Tetragonal YNi4Si6 from first principles

YNi4Si6 was modelled from YRu4Sn6 (I-42m) by replacing Sn by Si, then replacing Ru by Ni.

Method
VASP relaxed the cell in r2SCAN, with PBE PAW potentials (Si, Ni, Y_sv), a 450 eV cutoff, Gaussian smearing of 0.1 eV. That geometry also served for the hybrid HSE06 (VASP). A copy was also relaxed with PBEsol (GPAW) and the machine-learned potential PET-OMat-S.

Computing times, on virtual CPUs of a shared Intel Xeon server
Method | k-points | One run
r2SCAN (VASP) | 7×7×7 | not given
r2SCAN (GPAW) | 7×7×7 | 11 min on 8 CPUs
PBEsol (GPAW) | 7×7×7 | 7.1 min on 4 CPUs
rSCAN (VASP) | 7×7×7 | not given
MS0 (VASP) | 7×7×7 | not given
HSE06 (VASP) | 6×6×6 | not given
HSE12s (VASP) | 6×6×6 | not given
PET-OMat-S | n/a | under 1 s on 1 CPU
PBEsol+DMFT (w2dynamics) | 8×8×8 | not given
One run is the wall time to compute the 11-atom cell from scratch, at fixed geometry with those k-points, plus any analysis of its bands, orbitals and charges, which differs between methods. HSE06 (VASP) takes its exact exchange from every second k-point along each axis. DMFT's k-points and times are for primitive cells, which can have fewer atoms, and one run covers its bands and all the iterations of its loop.

The properties listed below are for a state with no moment on Ni. HSE06 tends to make a metal's bands too wide and its moments too large, so a GGA is often nearer to measurement. The density of states is a broadened average over interpolated bands, and can be 20% or more from the value at the Fermi level itself.

Properties
Property | r2SCAN | HSE06 | PBEsol | PET-OMat-S
Formation energy (eV/atom) | −0.429 | n/a | −0.521 | −0.445
Volume per atom (Å³) | 13.99 | n/a | 13.89 | 14.19
Density of states within 0.4 eV of E_F (states/eV per atom) | 0.37 | 0.28 | 0.41 | n/a

It has no band gap in r2SCAN. It has none in HSE06 or HSE12s either. MS0 in the program VASP disagrees on the formation energy, giving −0.279 eV/atom. Dynamical mean-field theory (PBEsol+DMFT in w2dynamics; U = 8.5 eV and J = 0.93 eV on Ni d) describes the paramagnet at 600 K. Such results depend on U and J. The paramagnet is a Fermi liquid. It has a mass enhancement of 1.1 and no large unscreened d moment.

Stability
At 0 K, PET-OMat-S finds it unstable, with imaginary vibration at the zone centre (down to 27i cm⁻¹).

Structure
data_YNi4Si6
_symmetry_space_group_name_H-M 'I-42m'
_symmetry_Int_Tables_number 121
_cell_length_a 6.062
_cell_length_b 6.062
_cell_length_c 8.374
_cell_angle_alpha 90
_cell_angle_beta 90
_cell_angle_gamma 90
loop_
_atom_site_label
_atom_site_fract_x
_atom_site_fract_y
_atom_site_fract_z
Y1 0 0 0
Ni1 0.3375 0.3375 0.1022
Si1 0 0.5 0
Si2 0.2005 0.2005 0.3221